Relaxed structures: NbSSe

The amount of Bi in a sheet of NbSSe was varied, by putting it in place of one Nb atom in cells of 36, 21 and 12 atoms. In each cell the atoms and the in-plane lattice relaxed.

Bi substituting for Nb in a sheet of NbSSe, 8.33% Bi, relaxed in PBEsol (GPAW):
36
Lattice="-10.2162 5.8984 0 0 -11.7967 0 0 0 16.2333" pbc="T T F"
Se 0 -7.56 6.425
Se -8.25 -5.068 6.425
Se -1.967 0.831 6.425
Se -6.736 -7.899 6.513
Se -5.041 -4.963 6.513
Se -1.695 -4.833 6.513
Se -3.48 -2.001 6.513
Se -5.176 0.936 6.513
Se -8.521 1.065 6.513
Se -3.347 -7.898 6.564
Se -6.869 -2 6.564
Se 0 -1.899 6.564
Bi 0 -9.831 8.073
Nb -8.404 -6.915 8.243
Nb -5.084 -6.895 8.249
Nb -1.677 -6.77 8.243
Nb -6.727 -4.01 8.243
Nb -3.405 -3.932 8.229
Nb 0 -3.904 8.249
Nb -5.132 -0.997 8.249
Nb -1.812 -1.017 8.243
Nb -8.539 -0.872 8.243
Nb -3.489 1.888 8.243
Nb -6.811 1.966 8.229
S -3.338 -7.903 9.679
S -5.041 -4.949 9.737
S -1.707 -4.84 9.737
S -6.878 -2.005 9.679
S -3.468 -2.008 9.737
S 0 -1.889 9.679
S -5.176 0.95 9.737
S -8.509 1.058 9.737
S -6.748 3.891 9.737
S 0 -7.637 9.79
S -8.317 -5.029 9.79
S -1.9 0.869 9.79

Bi substituting for Nb in a sheet of NbSSe, 14.3% Bi, relaxed in PBEsol (GPAW):
21
Lattice="6.8971 5.9731 0 -8.6214 2.9865 0 0 0 16.2333" pbc="T T F"
Se -1.971 0.83 6.474
Se -6.631 3.851 6.474
Se 3.38 3.911 6.54
Se -3.353 3.958 6.54
Se -0.02 4.278 6.474
Se 1.724 6.969 6.502
Se -1.752 7.063 6.54
Bi 0 1.991 8.108
Nb -3.515 1.956 8.243
Nb 5.102 4.901 8.25
Nb -5.071 4.955 8.25
Nb -1.755 5.077 8.25
Nb 1.727 5.052 8.243
Nb 0.063 7.924 8.243
S -3.36 3.947 9.711
S 3.374 3.923 9.711
S -1.738 7.063 9.711
S -1.948 0.847 9.752
S -6.656 3.863 9.752
S -0.017 4.25 9.752
S 1.724 6.969 9.751

Bi substituting for Nb in a sheet of NbSSe, 25% Bi, relaxed in PBEsol (GPAW):
12
Lattice="7.0154 0 0 -3.5077 6.0756 0 0 0 16.2333" pbc="T T F"
Se 1.983 0.88 6.437
Se 5.033 0.88 6.437
Se 0 4.315 6.437
Se 3.508 4.05 6.67
Bi 0 2.025 7.97
Nb 3.508 1.923 8.301
Nb -1.665 5.114 8.301
Nb 1.665 5.114 8.301
S 3.508 4.05 9.712
S 1.858 0.953 9.767
S 5.158 0.953 9.767
S 0 4.17 9.767
